Relaxed structures: Sn2SiGeO8

In Sn2SiGeO8, every O atom was replaced by S, Se or Te. Each began in the structure of Sn2SiGeO8, and the atoms and the lattice relaxed within its symmetry.

Sn2SiGeS8 (Pmmm), unstable to distortion according to a learned potential, relaxed in r2SCAN (VASP):
{"group": "Pmmm", "cell": {"a": 3.562, "b": 8.391, "c": 8.571}, "sites": [["Ge", "1a", 0, 0, 0], ["S", "2o", 0.5, 0.1826, 0], ["S", "2p", 0.5, 0.2946, 0.5], ["S", "2q", 0, 0, 0.3241], ["S", "2r", 0, 0.5, 0.1953], ["Si", "1d", 0.5, 0, 0.5], ["Sn", "1f", 0.5, 0.5, 0], ["Sn", "1g", 0, 0.5, 0.5]]}

Sn2SiGeSe8 (Pmmm), unstable to distortion according to a learned potential, relaxed in r2SCAN (VASP):
{"group": "Pmmm", "cell": {"a": 3.809, "b": 8.845, "c": 9.054}, "sites": [["Ge", "1a", 0, 0, 0], ["Se", "2o", 0.5, 0.1852, 0], ["Se", "2p", 0.5, 0.2931, 0.5], ["Se", "2q", 0, 0, 0.3207], ["Se", "2r", 0, 0.5, 0.1967], ["Si", "1d", 0.5, 0, 0.5], ["Sn", "1f", 0.5, 0.5, 0], ["Sn", "1g", 0, 0.5, 0.5]]}

Sn2SiGeTe8 (Pmmm), unstable to distortion according to a learned potential, relaxed in r2SCAN (VASP):
{"group": "Pmmm", "cell": {"a": 4.258, "b": 9.516, "c": 9.699}, "sites": [["Ge", "1a", 0, 0, 0], ["Si", "1d", 0.5, 0, 0.5], ["Sn", "1f", 0.5, 0.5, 0], ["Sn", "1g", 0, 0.5, 0.5], ["Te", "2o", 0.5, 0.1906, 0], ["Te", "2p", 0.5, 0.2857, 0.5], ["Te", "2q", 0, 0, 0.3142], ["Te", "2r", 0, 0.5, 0.2001]]}
